Relaxed structures: CdZn4SSe4

Films of CdZn4SSe4 with (100) faces were cut to different thicknesses. Each has the bulk's composition, and bare surfaces. Indices refer to the conventional cell of the ordered crystal (I-4m2). The in-plane lattice was held at the bulk's, and all atoms relaxed.

CdZn4SSe4 (I-4m2), relaxed in HSE06:
{"group": "I-4m2", "cell": {"a": 4.044, "c": 28.805}, "sites": [["Cd", "2b", 0, 0, 0.5], ["S", "2c", 0, 0.5, 0.25], ["Se", "4f", 0, 0.5, 0.0584], ["Se", "4f", 0, 0.5, 0.6566], ["Zn", "4e", 0, 0, 0.1074], ["Zn", "4e", 0, 0, 0.2942]]}

The (100) surface of CdZn4SSe4 (I-4m2), 4.0 Å film, relaxed in HSE06:
20
Lattice="4.0439 0 0 0 28.8049 0 0 0 14.9977" pbc="T T F"
Se 0 1.302 6.041
Se 0 12.668 6.119
Se 0 24.448 6.272
Se 0 18.34 6.366
S 0 6.986 6.916
Zn 2.022 11.705 7.019
Zn 2.022 23.347 6.977
Cd 2.022 0.144 7.125
Zn 2.022 17.45 7.342
Zn 2.022 6.029 7.498
Zn 0 20.432 7.5
Zn 0 3.048 7.656
Cd 0 14.547 7.873
Zn 0 8.945 8.021
Zn 0 26.108 7.979
S 2.022 21.388 8.082
Se 2.022 3.938 8.632
Se 2.022 10.045 8.726
Se 2.022 27.071 8.879
Se 2.022 15.705 8.957

The (100) surface of CdZn4SSe4 (I-4m2), 4.0 Å film, relaxed in PBEsol:
20
Lattice="3.995 0 0 0 28.4907 0 0 0 14.9977" pbc="T T F"
Se 0 1.297 6.096
Se 0 12.466 6.122
Se 0 24.116 6.261
Se 0 18.231 6.393
S 0 6.938 6.746
Zn 1.998 23.06 7.044
Zn 1.998 11.534 7.062
Cd 1.998 0.137 7.193
Zn 1.998 17.307 7.34
Zn 1.998 6.001 7.373
Zn 0 20.247 7.624
Zn 0 3.061 7.658
Cd 0 14.382 7.804
Zn 0 25.78 7.935
Zn 0 8.814 7.953
S 1.998 21.183 8.252
Se 1.998 3.986 8.605
Se 1.998 9.87 8.737
Se 1.998 15.542 8.902
Se 1.998 26.712 8.876

The (100) surface of CdZn4SSe4 (I-4m2), 4.0 Å film, relaxed in r2SCAN:
20
Lattice="4.0192 0 0 0 28.6932 0 0 0 14.9977" pbc="T T F"
Se 0 1.301 6.018
Se 0 12.621 6.104
Se 0 24.361 6.292
Se 0 18.252 6.381
S 0 6.953 6.932
Zn 2.01 11.674 7.017
Zn 2.01 23.264 6.995
Cd 2.01 0.147 7.133
Zn 2.01 17.374 7.364
Zn 2.01 5.999 7.51
Zn 0 20.346 7.488
Zn 0 3.028 7.634
Cd 0 14.493 7.865
Zn 0 8.918 8.003
Zn 0 26.02 7.981
S 2.01 21.299 8.065
Se 2.01 3.906 8.617
Se 2.01 10.014 8.706
Se 2.01 26.967 8.893
Se 2.01 15.648 8.98

The (100) surface of CdZn4SSe4 (I-4m2), 6.0 Å film, relaxed in HSE06:
30
Lattice="4.0439 0 0 0 28.8049 0 0 0 16.9954" pbc="T T F"
Se 0 12.748 6.231
Se 0 1.651 6.311
Se 0 18.862 6.343
Se 0 24.259 6.354
S 0 7.157 6.481
Cd 2.022 0.177 6.812
Zn 2.022 11.605 6.833
Zn 2.022 6.121 6.887
Zn 2.022 17.69 6.879
Zn 2.022 23.101 6.916
Zn 0 2.815 8.498
Se 2.022 4.292 8.498
Zn 0 8.367 8.498
Se 2.022 9.836 8.498
Cd 0 14.146 8.498
Se 2.022 15.883 8.498
Zn 0 20.089 8.498
S 2.022 21.411 8.498
Zn 0 25.508 8.498
Se 2.022 26.978 8.498
Zn 2.022 6.121 10.108
Zn 2.022 17.69 10.116
Zn 2.022 23.101 10.079
Cd 2.022 0.177 10.184
Zn 2.022 11.605 10.162
S 0 7.157 10.514
Se 0 24.259 10.641
Se 0 1.651 10.685
Se 0 18.862 10.653
Se 0 12.748 10.764

The (100) surface of CdZn4SSe4 (I-4m2), 6.0 Å film, relaxed in PBEsol:
30
Lattice="3.995 0 0 0 28.4907 0 0 0 16.9954" pbc="T T F"
Se 0 12.615 6.228
Se 0 1.653 6.321
Se 0 18.663 6.351
Se 0 23.99 6.36
S 0 7.1 6.486
Cd 1.998 0.183 6.872
Zn 1.998 6.079 6.939
Zn 1.998 11.495 6.879
Zn 1.998 17.507 6.93
Zn 1.998 22.849 6.966
Zn 0 2.773 8.498
Se 1.998 4.238 8.498
Zn 0 8.266 8.498
Se 1.998 9.719 8.498
Cd 0 13.958 8.498
Se 1.998 15.69 8.498
Zn 0 19.846 8.498
S 1.998 21.15 8.498
Zn 0 25.191 8.498
Se 1.998 26.65 8.498
Zn 1.998 22.849 10.029
Cd 1.998 0.183 10.123
Zn 1.998 6.079 10.057
Zn 1.998 11.495 10.117
Zn 1.998 17.507 10.065
S 0 7.1 10.509
Se 0 18.663 10.645
Se 0 23.99 10.635
Se 0 1.653 10.674
Se 0 12.615 10.767

The (100) surface of CdZn4SSe4 (I-4m2), 6.0 Å film, relaxed in r2SCAN:
30
Lattice="4.0192 0 0 0 28.6932 0 0 0 16.9954" pbc="T T F"
Se 0 12.686 6.227
Se 0 1.664 6.32
Se 0 18.794 6.35
Se 0 24.15 6.36
S 0 7.139 6.487
Cd 2.01 0.179 6.842
Zn 2.01 6.116 6.915
Zn 2.01 11.564 6.857
Zn 2.01 17.637 6.909
Zn 2.01 23.007 6.942
Zn 0 2.811 8.498
Se 2.01 4.282 8.498
Zn 0 8.332 8.498
Se 2.01 9.793 8.498
Cd 0 14.073 8.498
Se 2.01 15.823 8.498
Zn 0 20.004 8.498
S 2.01 21.316 8.498
Zn 0 25.381 8.498
Se 2.01 26.845 8.498
Zn 2.01 6.116 10.08
Zn 2.01 11.564 10.138
Zn 2.01 17.637 10.087
Zn 2.01 23.007 10.054
Cd 2.01 0.179 10.153
S 0 7.139 10.509
Se 0 18.794 10.645
Se 0 24.15 10.636
Se 0 1.664 10.675
Se 0 12.686 10.768

The (100) surface of CdZn4SSe4 (I-4m2), 8.0 Å film, relaxed in HSE06:
40
Lattice="4.0439 0 0 0 28.8049 0 0 0 18.9931" pbc="T T F"
Se 0 1.658 5.982
Se 0 12.792 6.297
Se 0 24.082 6.293
S 0 7.297 6.375
Se 0 18.794 6.537
Cd 2.022 0.263 6.709
Zn 2.022 6.278 6.82
Zn 2.022 11.694 6.998
Zn 2.022 23.038 7.067
Zn 2.022 17.695 7.226
Zn 0 2.941 8.04
Zn 0 25.602 8.195
Se 2.022 4.365 8.298
Se 2.022 27.038 8.315
Zn 0 8.482 8.367
Cd 0 14.243 8.475
Se 2.022 9.906 8.613
Zn 0 20.136 8.575
S 2.022 21.432 8.707
Se 2.022 15.911 8.843
Se 0 1.509 10.15
S 0 7.03 10.286
Zn 2.022 5.733 10.418
Se 0 24.309 10.381
Cd 2.022 28.645 10.518
Zn 2.022 22.885 10.626
Se 0 12.636 10.678
Se 0 18.768 10.695
Zn 2.022 11.199 10.798
Zn 2.022 17.343 10.953
Zn 0 3.292 11.767
Zn 0 8.635 11.926
Zn 0 26.096 11.995
Zn 0 20.68 12.173
Cd 0 14.665 12.284
Se 2.022 4.392 12.456
S 2.022 21.7 12.618
Se 2.022 9.679 12.7
Se 2.022 27.194 12.696
Se 2.022 16.061 13.011

The (100) surface of CdZn4SSe4 (I-4m2), 8.0 Å film, relaxed in PBEsol:
40
Lattice="3.995 0 0 0 28.4907 0 0 0 18.9931" pbc="T T F"
Se 0 1.66 5.982
Se 0 12.663 6.33
Se 0 23.797 6.296
S 0 7.251 6.397
Se 0 18.587 6.57
Cd 1.998 0.282 6.766
Zn 1.998 6.245 6.878
Zn 1.998 11.589 7.073
Zn 1.998 22.783 7.115
Zn 1.998 17.51 7.301
Zn 0 2.907 8.033
Zn 0 25.295 8.187
Se 1.998 4.317 8.299
Se 1.998 26.718 8.305
Zn 0 8.383 8.392
Cd 0 14.065 8.517
Se 1.998 9.794 8.645
Zn 0 19.902 8.599
S 1.998 21.182 8.725
Se 1.998 15.733 8.891
Se 0 1.487 10.102
S 0 6.936 10.268
Se 0 24.04 10.348
Zn 1.998 5.657 10.394
Cd 1.998 28.31 10.476
Zn 1.998 22.628 10.601
Se 0 12.472 10.688
Se 0 18.563 10.694
Zn 1.998 11.049 10.806
Zn 1.998 17.152 10.96
Zn 0 3.265 11.692
Zn 0 8.537 11.878
Zn 0 25.835 11.921
Zn 0 20.49 12.115
Cd 0 14.527 12.227
Se 1.998 4.341 12.423
S 1.998 21.496 12.597
Se 1.998 9.552 12.697
Se 1.998 26.908 12.663
Se 1.998 15.905 13.011

The (100) surface of CdZn4SSe4 (I-4m2), 8.0 Å film, relaxed in r2SCAN:
40
Lattice="4.0192 0 0 0 28.6932 0 0 0 18.9931" pbc="T T F"
Se 0 1.68 5.98
Se 0 12.729 6.31
Se 0 23.966 6.298
S 0 7.287 6.387
Se 0 18.718 6.564
Cd 2.01 0.282 6.741
Zn 2.01 6.279 6.848
Zn 2.01 11.651 7.033
Zn 2.01 22.941 7.09
Zn 2.01 17.635 7.274
Zn 0 2.94 8.033
Zn 0 25.48 8.191
Se 2.01 4.358 8.292
Se 2.01 26.911 8.301
Zn 0 8.446 8.38
Cd 0 14.169 8.494
Se 2.01 9.863 8.626
Zn 0 20.054 8.591
S 2.01 21.342 8.716
Se 2.01 15.853 8.872
Se 0 1.507 10.121
S 0 6.996 10.277
Zn 2.01 5.707 10.402
Se 0 24.21 10.367
Cd 2.01 28.516 10.499
Zn 2.01 22.792 10.613
Se 0 12.564 10.692
Se 0 18.705 10.701
Zn 2.01 11.134 10.802
Zn 2.01 17.287 10.96
Zn 0 3.289 11.719
Zn 0 8.595 11.903
Zn 0 25.998 11.96
Zn 0 20.626 12.145
Cd 0 14.628 12.252
Se 2.01 4.371 12.429
S 2.01 21.634 12.606
Se 2.01 9.619 12.695
Se 2.01 27.076 12.683
Se 2.01 16.026 13.013
